Crystal record: LiFeSeTe (Cm)

The starting structure is that of MnTe (F-43m), with Mn replaced by equal parts of Li and Fe and half of the Te replaced by Se in one ordered arrangement.

Structure relaxed by PBEsol in the program VASP. Also run on that structure: MS2 (VASP). Relaxed separately: the machine-learned potential MACE-MPA-0.

Computing times, on virtual CPUs of a shared server
Method | k-points | One run
PBEsol (VASP) | 11×5×5 | 3.7 min on 4 CPUs
MS2 (VASP) | 11×5×5 | 18 min on 6 CPUs
HSE03 (VASP) | 6×3×3 | 30 min on 16 CPUs
MACE-MPA-0 | n/a | under 1 s on 1 CPU
One run is the wall time to compute the 8-atom cell from scratch, at fixed geometry with those k-points, plus any analysis of its bands, orbitals and charges, which differs between methods.

A machine-learned potential finds that this structure, once disturbed, distorts and gains at least 84 meV per atom. The density of states is a broadened average over interpolated bands, and can be 20% or more from the value at the Fermi level itself. Bulk LiFeSeTe was computed with one antiparallel order, which can lower its symmetry. At its relaxed geometry under PBEsol, the parallel order ends about 220 meV per magnetic atom higher, and no other order was tried.

{"space_group": "Cm (No. 8)", "abc_angstrom": [7.449, 3.267, 8.192], "angles": [90, 116.48, 90], "sites": [["Li", "2a", 0.9712, 0, 0.9545], ["Fe", "2a", 0.5304, 0, 0.5087], ["Se", "2a", 0.8811, 0, 0.6189], ["Te", "2a", 0.3672, 0, 0.1679]]}

Property | Method and value
Formation energy (eV/atom) | PBEsol gives −0.292, MACE-MPA-0 gives −0.318
Volume per atom (Å³) | PBEsol gives 22.30, MACE-MPA-0 gives 23.98
Density of states within 0.4 eV of E_F (states/eV per atom) | PBEsol gives 0.63, MS2 gives 0.38

It has no band gap in PBEsol, and the states at the Fermi level are mainly Fe d.

At 0 K, MACE-MPA-0 finds almost no stiffness against one strain.